Ba3Al2HfO8 (Cm)

Ba3Al2HfO8 was modelled from Ba3Al2TiO8 (Cm; itself made from SrLaAlO4 by substitution) by replacing Ti by Hf.

Method
The geometry is from PBEsol (VASP, 520 eV cutoff) under symmetry constraints. Single-point runs followed with the hybrid HSE06 (VASP). Values from the machine-learned potential SevenNet-0 follow a separate relaxation.

Computing times, on virtual CPUs of a shared server
Method | k-points | One run
PBEsol (VASP) | 7×7×3 | not given
rSCAN (GPAW) | 7×7×3 | 22 min on 8 CPUs
HSE06 (VASP) | 4×4×2 | not given
SevenNet-0 | n/a | under 1 s on 1 CPU
One run is the wall time to compute the 14-atom cell from scratch, at fixed geometry with those k-points, plus any analysis of its bands, orbitals and charges, which differs between methods.

An atom moved by 0.9 Å as the cell relaxed, so its bonds may not be those that it was built with. A machine-learned potential finds that this structure, once disturbed, distorts and gains at least 44 meV per atom.

Properties
Method | Band gap (eV) | Formation energy (eV/atom) | Volume per atom (Å³) | Harmonic-mean electron mass (m_e)
PBEsol | 2.73 | −3.058 | 13.18 | 0.545
HSE06 | 4.30 | n/a | n/a | n/a
SevenNet-0 | n/a | −2.945 | 13.84 | n/a

In PBEsol the gap is indirect; the valence edge is mainly O p; the conduction edge is mainly Ba d and Hf d.

Stability
At 0 K, SevenNet-0 finds it unstable, with imaginary vibration at the zone centre (down to 62i cm⁻¹).

Structure
data_Ba3Al2HfO8
_symmetry_space_group_name_H-M 'Cm'
_symmetry_Int_Tables_number 8
_cell_length_a 13.821
_cell_length_b 3.739
_cell_length_c 7.443
_cell_angle_alpha 90
_cell_angle_beta 106.34
_cell_angle_gamma 90
loop_
_atom_site_label
_atom_site_fract_x
_atom_site_fract_y
_atom_site_fract_z
O1 0.1453 0 0.6312
O2 0.7763 0 0.8741
O3 0.5154 0 0.5283
O4 0.9958 0 0.7607
O5 0.1632 0 0.0365
O6 0.8537 0 0.4165
O7 0.5223 0 0.9953
O8 0.0113 0 0.2475
Al1 0.0312 0 0.0137
Al2 0.9973 0 0.5051
Hf1 0.6273 0 0.8039
Ba1 0.3505 0 0.6873
Ba2 0.3566 0 0.1596
Ba3 0.6537 0 0.3402